SnZnO2 (P3m1)

This crystal was derived from CdZnO2 (P3m1; itself made from ZnO by substitution) by replacing Cd by Sn.

We optimised the atoms and lattice with plane-wave PBEsol, keeping the symmetry. We then ran the hybrid B3LYP on the result. For comparison we relaxed it with the machine-learned potential MACE-MPA-0.

Computing times, on virtual CPUs of a shared Intel Xeon (Granite Rapids) server
Method | k-points | One run
PBEsol | 9×9×2 | 1.7 min on 1 CPU
r2SCAN | 9×9×2 | 4.4 min on 2 CPUs
B3LYP | 5×5×1 | 3.8 min on 1 CPU
MACE-MPA-0 | n/a | under 1 s on 1 CPU
One run is the wall time to compute the 12-atom cell from scratch, at fixed geometry with those k-points, plus any analysis of its bands, orbitals and charges, which differs between methods.

A machine-learned potential finds that this structure, once disturbed, distorts and gains at least 27 meV per atom.

Band gap (eV): PBEsol gives 0.08, B3LYP gives 1.03
Formation energy (eV/atom): PBEsol gives −1.167, MACE-MPA-0 gives −1.280
Volume per atom (Å³): PBEsol gives 14.82, MACE-MPA-0 gives 17.29
Highest TO phonon at Γ (cm⁻¹): PBEsol gives 501, MACE-MPA-0 gives 456

At 0 K, PBEsol finds it unstable, with imaginary vibration at the zone centre (down to 30i cm⁻¹).

The crystal is trigonal (P3m1). Its primitive cell in fractional coordinates:
a, b, c = 3.296, 3.296, 18.9 Å; α, β, γ = 90°, 90°, 120°
O 0 0 0.285
O 0.6667 0.3333 0.0859
O 0 0 0.6196
O 0.6667 0.3333 0.4884
O 0 0 0.9546
O 0.6667 0.3333 0.8237
Zn 0.6667 0.3333 0.9748
Zn 0 0 0.5098
Zn 0 0 0.845
Sn 0 0 0.1465
Sn 0.6667 0.3333 0.3467
Sn 0.6667 0.3333 0.6806

Zn has 4 O at 1.94 to 2.10 Å; Sn has 4 O at 2.22 to 2.70 Å.